Relaxed structures: PtSn

The amount of Ge in PtSn was varied, by putting it in place of one Sn atom in cells of 32, 16 and 8 atoms. In each cell the atoms and the lattice relaxed.

PtSn (P63/mmc), relaxed in rVV10 (VASP):
{"group": "P6_3/mmc", "cell": {"a": 4.225, "c": 5.588}, "sites": [["Pt", "2a", 0, 0, 0], ["Sn", "2c", "1/3", "2/3", 0.25]]}

PtSn (P63/mmc), relaxed in r2SCAN+rVV10 (VASP):
{"group": "P6_3/mmc", "cell": {"a": 4.117, "c": 5.466}, "sites": [["Pt", "2a", 0, 0, 0], ["Sn", "2c", "1/3", "2/3", 0.25]]}

Ge substituting for Sn in PtSn (P63/mmc), 6.25% Ge, relaxed in r2SCAN (our DFT code):
{"group": "P-6m2", "cell": {"a": 8.239, "c": 10.941}, "sites": [["Ge", "1a", 0, 0, 0], ["Pt", "2h", "1/3", "2/3", 0.1252], ["Pt", "2h", "1/3", "2/3", 0.375], ["Pt", "6n", 0.3215, 0.1607, 0.123], ["Pt", "6n", 0.3353, 0.1676, 0.3743], ["Sn", "1b", 0, 0, 0.5], ["Sn", "2i", "2/3", "1/3", 0.2432], ["Sn", "3j", 0.5001, 0.0003, 0], ["Sn", "3k", 0.5003, 0.0007, 0.5], ["Sn", "6n", 0.1667, 0.3334, 0.2509]]}

Ge substituting for Sn in PtSn (P63/mmc), 6.25% Ge, relaxed in PBEsol (our DFT code):
{"group": "P-6m2", "cell": {"a": 8.212, "c": 10.874}, "sites": [["Ge", "1a", 0, 0, 0], ["Pt", "2h", "1/3", "2/3", 0.1251], ["Pt", "2h", "1/3", "2/3", 0.3751], ["Pt", "6n", 0.3207, 0.1603, 0.1231], ["Pt", "6n", 0.3355, 0.1678, 0.3743], ["Sn", "1b", 0, 0, 0.5], ["Sn", "2i", "2/3", "1/3", 0.2429], ["Sn", "3j", 0.5003, 0.0007, 0], ["Sn", "3k", 0.5004, 0.0007, 0.5], ["Sn", "6n", 0.1668, 0.3336, 0.2511]]}

Ge substituting for Sn in PtSn (P63/mmc), 6.25% Ge, relaxed in HSE06 (our DFT code):
{"group": "P-6m2", "cell": {"a": 8.217, "c": 10.926}, "sites": [["Ge", "1a", 0, 0, 0], ["Pt", "2h", "1/3", "2/3", 0.1252], ["Pt", "2h", "1/3", "2/3", 0.375], ["Pt", "6n", 0.3212, 0.1606, 0.1231], ["Pt", "6n", 0.3354, 0.1677, 0.3743], ["Sn", "1b", 0, 0, 0.5], ["Sn", "2i", "2/3", "1/3", 0.2429], ["Sn", "3j", 0.5002, 0.0005, 0], ["Sn", "3k", 0.5003, 0.0005, 0.5], ["Sn", "6n", 0.1668, 0.3335, 0.251]]}

Ge substituting for Sn in PtSn (P63/mmc), 12.5% Ge, relaxed in r2SCAN (our DFT code):
{"group": "Fmm2", "cell": {"a": 8.176, "b": 10.928, "c": 14.242}, "sites": [["Ge", "4a", 0, 0, 0.0413], ["Pt", "8c", 0, 0.1228, 0.8808], ["Pt", "8c", 0, 0.1259, 0.374], ["Pt", "16e", 0.2393, 0.1236, 0.1226], ["Sn", "4a", 0, 0, 0.5413], ["Sn", "8b", 0.25, 0.25, 0.4589], ["Sn", "8c", 0, 0.2419, 0.709], ["Sn", "8d", 0.2499, 0, 0.2908]]}

Ge substituting for Sn in PtSn (P63/mmc), 12.5% Ge, relaxed in PBEsol (our DFT code):
{"group": "Fmm2", "cell": {"a": 8.149, "b": 10.861, "c": 14.195}, "sites": [["Ge", "4a", 0, 0, 0.0413], ["Pt", "8c", 0, 0.1229, 0.8812], ["Pt", "8c", 0, 0.1259, 0.3739], ["Pt", "16e", 0.2385, 0.1237, 0.1225], ["Sn", "4a", 0, 0, 0.5415], ["Sn", "8b", 0.25, 0.25, 0.4588], ["Sn", "8c", 0, 0.2415, 0.709], ["Sn", "8d", 0.2499, 0, 0.7907]]}

Ge substituting for Sn in PtSn (P63/mmc), 12.5% Ge, relaxed in HSE06 (our DFT code):
{"group": "Fmm2", "cell": {"a": 8.154, "b": 10.915, "c": 14.198}, "sites": [["Ge", "4a", 0, 0, 0.041], ["Pt", "8c", 0, 0.1229, 0.881], ["Pt", "8c", 0, 0.1259, 0.3739], ["Pt", "16e", 0.2387, 0.1237, 0.1226], ["Sn", "4a", 0, 0, 0.5415], ["Sn", "8b", 0.25, 0.25, 0.4588], ["Sn", "8c", 0, 0.2414, 0.709], ["Sn", "8d", 0.2497, 0, 0.7908]]}

Ge substituting for Sn in PtSn (P63/mmc), 25% Ge, relaxed in r2SCAN (our DFT code):
8
Lattice="4.0692 0 0 -2.0346 3.524 0 0 0 10.9206" pbc="T T T"
Pt 0 0 0.051
Ge 0 2.349 1.365
Pt 0 0 2.679
Sn 2.035 1.175 4.029
Pt 0 0 5.441
Sn 0 2.349 6.825
Pt 0 0 8.209
Sn 2.035 1.175 9.622

Ge substituting for Sn in PtSn (P63/mmc), 25% Ge, relaxed in PBEsol (our DFT code):
8
Lattice="4.0552 0 0 -2.0276 3.5119 0 0 0 10.8603" pbc="T T T"
Pt 0 0 0.051
Ge 0 2.341 1.358
Pt 0 0 2.664
Sn 2.028 1.171 4.009
Pt 0 0 5.411
Sn 0 2.341 6.788
Pt 0 0 8.164
Sn 2.028 1.171 9.566

Ge substituting for Sn in PtSn (P63/mmc), 25% Ge, relaxed in rVV10 (VASP):
8
Lattice="4.157 0 0 -2.0785 3.6 0 0 0 11.1837" pbc="T T T"
Pt 0 0 0.053
Ge 0 2.4 1.398
Pt 0 0 2.743
Sn 2.078 1.2 4.125
Pt 0 0 5.57
Sn 0 2.4 6.99
Pt 0 0 8.41
Sn 2.078 1.2 9.854

Ge substituting for Sn in PtSn (P63/mmc), 25% Ge, relaxed in r2SCAN+rVV10 (VASP):
8
Lattice="4.0517 0 0 -2.0259 3.5089 0 0 0 10.8974" pbc="T T T"
Pt 0 0 0.05
Ge 0 2.339 1.362
Pt 0 0 2.674
Sn 2.026 1.17 4.022
Pt 0 0 5.43
Sn 0 2.339 6.811
Pt 0 0 8.191
Sn 2.026 1.17 9.6

Ge substituting for Sn in PtSn (P63/mmc), 25% Ge, relaxed in HSE06 (our DFT code):
8
Lattice="4.0577 0 0 -2.0288 3.5141 0 0 0 10.9029" pbc="T T T"
Pt 0 0 0.05
Ge 0 2.343 1.363
Pt 0 0 2.676
Sn 2.029 1.171 4.022
Pt 0 0 5.433
Sn 0 2.343 6.814
Pt 0 0 8.196
Sn 2.029 1.171 9.606
